Relaxed structures: Na2PdZnO4

In Na2PdZnO4, a fraction x of the Na atoms was replaced by Li. Every composition used one cell of 8 atoms with 2 of these sites, and the atoms and the lattice relaxed.

Na2PdZnO4 (P2/m), relaxed in HSEsol (VASP):
{"group": "P2/m", "cell": {"a": 5.343, "b": 3.023, "c": 5.535, "beta": 109.15}, "sites": [["Na", "1f", 0, 0.5, 0.5], ["Na", "1g", 0.5, 0, 0.5], ["O", "2m", 0.2861, 0, 0.798], ["O", "2n", 0.2485, 0.5, 0.201], ["Pd", "1e", 0.5, 0.5, 0], ["Zn", "1a", 0, 0, 0]]}

Na2PdZnO4 (P2/m), relaxed in vdW-DF (SIESTA):
{"group": "P2/m", "cell": {"a": 5.549, "b": 3.149, "c": 5.682, "beta": 109.41}, "sites": [["Na", "1f", 0, 0.5, 0.5], ["Na", "1g", 0.5, 0, 0.5], ["O", "2m", 0.2826, 0, 0.7934], ["O", "2n", 0.2458, 0.5, 0.2048], ["Pd", "1e", 0.5, 0.5, 0], ["Zn", "1a", 0, 0, 0]]}

NaLiPdZnO4 (P2/m), unstable to distortion according to a learned potential, relaxed in HSEsol (VASP):
{"group": "P2/m", "cell": {"a": 5.31, "b": 2.988, "c": 5.427, "beta": 111.03}, "sites": [["Li", "1f", 0, 0.5, 0.5], ["Na", "1g", 0.5, 0, 0.5], ["O", "2m", 0.2736, 0, 0.7837], ["O", "2n", 0.2511, 0.5, 0.2038], ["Pd", "1e", 0.5, 0.5, 0], ["Zn", "1a", 0, 0, 0]]}

NaLiPdZnO4 (P2/m), unstable to distortion according to a learned potential, relaxed in vdW-DF (SIESTA):
{"group": "P2/m", "cell": {"a": 5.503, "b": 3.108, "c": 5.561, "beta": 110.85}, "sites": [["Li", "1f", 0, 0.5, 0.5], ["Na", "1g", 0.5, 0, 0.5], ["O", "2m", 0.27, 0, 0.7787], ["O", "2n", 0.2462, 0.5, 0.2084], ["Pd", "1e", 0.5, 0.5, 0], ["Zn", "1a", 0, 0, 0]]}

Li2PdZnO4 (P2/m), relaxed in HSEsol (VASP):
{"group": "P2/m", "cell": {"a": 5.061, "b": 2.95, "c": 5.181, "beta": 110.18}, "sites": [["Li", "1e", 0.5, 0.5, 0], ["Li", "1g", 0.5, 0, 0.5], ["O", "2m", 0.2319, 0, 0.7232], ["O", "2n", 0.2312, 0.5, 0.2569], ["Pd", "1f", 0, 0.5, 0.5], ["Zn", "1a", 0, 0, 0]]}

Li2PdZnO4 (P2/m), relaxed in vdW-DF (SIESTA):
{"group": "P2/m", "cell": {"a": 5.25, "b": 3.06, "c": 5.373, "beta": 110.15}, "sites": [["Li", "1e", 0.5, 0.5, 0], ["Li", "1g", 0.5, 0, 0.5], ["O", "2m", 0.2364, 0, 0.7247], ["O", "2n", 0.232, 0.5, 0.2531], ["Pd", "1f", 0, 0.5, 0.5], ["Zn", "1a", 0, 0, 0]]}
